Relaxed structures: Ni2AuZn

In Ni2AuZn, one Zn atom in 8 was replaced by Cu or Hg. All runs used one cell of 32 atoms, in which the atoms and the lattice relaxed.

Cu substituting for Zn in Ni2AuZn (P4/mmm), 1 in 8, spin-polarized, relaxed in PBEsol:
{"group": "I4/mmm", "cell": {"a": 7.482, "c": 14.404}, "sites": [["Au", "8f", 0.25, 0.25, 0.25], ["Au", "8h", 0.2488, 0.2488, 0], ["Cu", "2a", 0, 0, 0], ["Ni", "16n", 0, 0.2483, 0.1248], ["Ni", "16n", 0, 0.2506, 0.3753], ["Zn", "2b", 0, 0, 0.5], ["Zn", "4c", 0, 0.5, 0], ["Zn", "4d", 0, 0.5, 0.25], ["Zn", "4e", 0, 0, 0.2506]]}

Cu substituting for Zn in Ni2AuZn (P4/mmm), 1 in 8, spin-polarized, relaxed in r2SCAN (doubtful):
{"group": "I4/mmm", "cell": {"a": 7.506, "c": 14.531}, "sites": [["Au", "8f", 0.25, 0.25, 0.25], ["Au", "8h", 0.2487, 0.2487, 0], ["Cu", "2a", 0, 0, 0], ["Ni", "16n", 0, 0.2484, 0.1248], ["Ni", "16n", 0, 0.2506, 0.3753], ["Zn", "2b", 0, 0, 0.5], ["Zn", "4c", 0, 0.5, 0], ["Zn", "4d", 0, 0.5, 0.25], ["Zn", "4e", 0, 0, 0.2507]]}

Hg substituting for Zn in Ni2AuZn (P4/mmm), 1 in 8, spin-polarized, relaxed in PBEsol:
{"group": "I4/mmm", "cell": {"a": 7.598, "c": 14.256}, "sites": [["Au", "8f", 0.25, 0.25, 0.25], ["Au", "8h", 0.243, 0.243, 0], ["Hg", "2b", 0, 0, 0.5], ["Ni", "16n", 0, 0.2475, 0.1271], ["Ni", "16n", 0, 0.2613, 0.3743], ["Zn", "2a", 0, 0, 0], ["Zn", "4c", 0, 0.5, 0], ["Zn", "4d", 0, 0.5, 0.25], ["Zn", "4e", 0, 0, 0.2544]]}

Hg substituting for Zn in Ni2AuZn (P4/mmm), 1 in 8, spin-polarized, relaxed in r2SCAN (doubtful):
{"group": "I4/mmm", "cell": {"a": 7.607, "c": 14.448}, "sites": [["Au", "8f", 0.25, 0.25, 0.25], ["Au", "8h", 0.2425, 0.2425, 0], ["Hg", "2b", 0, 0, 0.5], ["Ni", "16n", 0, 0.2475, 0.1271], ["Ni", "16n", 0, 0.2626, 0.3741], ["Zn", "2a", 0, 0, 0], ["Zn", "4c", 0, 0.5, 0], ["Zn", "4d", 0, 0.5, 0.25], ["Zn", "4e", 0, 0, 0.255]]}
